Relaxed structures: Ti4B3C

Biaxial strain was applied to Ti4B3C in the (001) plane. Positive strain is tensile. Indices refer to the conventional cell of the ordered crystal (Pm). The atoms and the rest of the lattice relaxed, so that the only stress is the imposed one.

Ti4B3C (Pm), +0.8% biaxial strain in the (001) plane, relaxed in PBE (VASP):
{"group": "Pm", "cell": {"a": 4.574, "b": 3.008, "c": 6.042, "beta": 90.01}, "sites": [["B", "1a", 0.0989, 0, 0.5291], ["B", "1a", 0.4043, 0, 0.029], ["B", "1b", 0.9018, 0.5, 0.4701], ["C", "1b", 0.5925, 0.5, 0.9712], ["Ti", "1a", 0.6244, 0, 0.6804], ["Ti", "1a", 0.8763, 0, 0.1733], ["Ti", "1b", 0.1225, 0.5, 0.8239], ["Ti", "1b", 0.3793, 0.5, 0.323]]}

Ti4B3C (Pm), +1.6% biaxial strain in the (001) plane, relaxed in PBE (VASP):
{"group": "Pm", "cell": {"a": 4.61, "b": 3.032, "c": 6.019, "beta": 90.02}, "sites": [["B", "1a", 0.0979, 0, 0.5289], ["B", "1a", 0.4047, 0, 0.0291], ["B", "1b", 0.903, 0.5, 0.4702], ["C", "1b", 0.5913, 0.5, 0.9714], ["Ti", "1a", 0.6254, 0, 0.6802], ["Ti", "1a", 0.8753, 0, 0.1729], ["Ti", "1b", 0.124, 0.5, 0.8241], ["Ti", "1b", 0.3786, 0.5, 0.3231]]}

Ti4B3C (Pm), +2.4% biaxial strain in the (001) plane, relaxed in PBE (VASP):
{"group": "Pm", "cell": {"a": 4.646, "b": 3.056, "c": 5.997, "beta": 90.03}, "sites": [["B", "1a", 0.0968, 0, 0.5287], ["B", "1a", 0.4052, 0, 0.0292], ["B", "1b", 0.9042, 0.5, 0.4703], ["C", "1b", 0.5898, 0.5, 0.9717], ["Ti", "1a", 0.6264, 0, 0.6801], ["Ti", "1a", 0.8742, 0, 0.1725], ["Ti", "1b", 0.1257, 0.5, 0.8243], ["Ti", "1b", 0.3778, 0.5, 0.3231]]}

Ti4B3C (Pm), +2.4% biaxial strain in the (001) plane, other dimensions held, relaxed in PBE (VASP):
{"group": "Pm", "cell": {"a": 4.646, "b": 3.056, "c": 6.065, "beta": 90.0}, "sites": [["B", "1a", 0.5948, 0, 0.9711], ["B", "1a", 0.9031, 0, 0.4715], ["B", "1b", 0.0961, 0.5, 0.5294], ["C", "1b", 0.4099, 0.5, 0.0281], ["Ti", "1a", 0.1254, 0, 0.8268], ["Ti", "1a", 0.3739, 0, 0.3193], ["Ti", "1b", 0.6221, 0.5, 0.6773], ["Ti", "1b", 0.8747, 0.5, 0.1763]]}
